Relaxed structures: TiRh2

The outermost plane of Ti on both faces of a (010) film of TiRh2 was replaced by Mn, Hf or Ta. The film has 12 atoms in its cell. They relaxed, at the in-plane lattice that an earlier step gave it.

A (010) film of TiRh2, about 12 Å thick, relaxed in PBEsol:
12
Lattice="3.7141 0 0 0 3.8196 0 0 0 22.8599" pbc="T T F"
Rh 1.857 1.91 6.54
Ti 0 0 6.702
Rh 1.857 0 8.474
Rh 0 1.91 8.466
Ti 0 0 10.295
Rh 1.857 1.91 10.44
Rh 1.857 0 12.419
Ti 0 1.91 12.565
Rh 0 0 14.394
Rh 1.857 1.91 14.386
Ti 0 1.91 16.158
Rh 1.857 0 16.32

A (010) film of TiRh2, about 12 Å thick, with Mn for the outermost Ti, spin-polarized, relaxed in PBEsol:
12
Lattice="3.7141 0 0 0 3.8196 0 0 0 22.7801" pbc="T T F"
Mn 0 0 6.598
Rh 1.857 1.91 6.569
Rh 0 1.91 8.433
Rh 1.857 0 8.451
Ti 0 0 10.244
Rh 1.857 1.91 10.409
Rh 1.857 0 12.371
Ti 0 1.91 12.536
Rh 0 0 14.347
Rh 1.857 1.91 14.329
Rh 1.857 0 16.211
Mn 0 1.91 16.183

A (010) film of TiRh2, about 12 Å thick, with Hf for the outermost Ti, relaxed in PBEsol:
12
Lattice="3.7141 0 0 0 3.8196 0 0 0 22.7801" pbc="T T F"
Rh 1.857 1.91 6.425
Hf 0 0 6.488
Rh 0 1.91 8.449
Rh 1.857 0 8.469
Ti 0 0 10.239
Rh 1.857 1.91 10.402
Rh 1.857 0 12.378
Ti 0 1.91 12.541
Rh 0 0 14.331
Rh 1.857 1.91 14.311
Hf 0 1.91 16.292
Rh 1.857 0 16.355

A (010) film of TiRh2, about 12 Å thick, with Ta for the outermost Ti, relaxed in PBEsol:
12
Lattice="3.7141 0 0 0 3.8196 0 0 0 22.7801" pbc="T T F"
Rh 1.857 1.91 6.413
Ta 0 0 6.623
Rh 1.857 0 8.423
Rh 0 1.91 8.397
Ti 0 0 10.278
Rh 1.857 1.91 10.399
Rh 1.857 0 12.381
Ti 0 1.91 12.502
Rh 0 0 14.383
Rh 1.857 1.91 14.357
Ta 0 1.91 16.157
Rh 1.857 0 16.367
